Trigonal CaAl2CGe from first principles

CaAl2CGe was derived from MgAl2CGe (P3m1; itself made from MgAl2C2 by substitution) by replacing Mg by Zn, then replacing Zn by Ca.

Structure relaxed by PBE in the program GPAW.

Computing times, on virtual CPUs of a shared server
Method | k-points | One run
PBE (GPAW) | 14×14×5 | 2.9 min on 2 CPUs
TPSS (VASP) | 14×14×5 | not given
One run is the wall time to compute the 5-atom cell from scratch, at fixed geometry with those k-points, plus any analysis of its bands, orbitals and charges, which differs between methods.

The cell's proportions changed by 57% as it relaxed. The density of states is a broadened average over interpolated bands, and can be 20% or more from the value at the Fermi level itself. The formation energy's elemental references include diamond-cubic C.

data_CaAl2CGe
_symmetry_space_group_name_H-M 'P3m1'
_symmetry_Int_Tables_number 156
_cell_length_a 3.852
_cell_length_b 3.852
_cell_length_c 6.789
_cell_angle_alpha 90
_cell_angle_beta 90
_cell_angle_gamma 120
loop_
_atom_site_label
_atom_site_fract_x
_atom_site_fract_y
_atom_site_fract_z
C1 0.3333 0.6667 0.2862
Ca1 0 0 0.0272
Al1 0.6667 0.3333 0.3499
Al2 0.3333 0.6667 0.5952
Ge1 0.6667 0.3333 0.7415

Formation energy (eV/atom): PBE gives −0.095
Volume per atom (Å³): PBE gives 17.45
Density of states at E_F (states/eV per atom): PBE gives 0.20

It has no band gap in PBE. The machine-learned potential PET-MAD-S 1.6 has no result, as it relaxes the parent to another structure.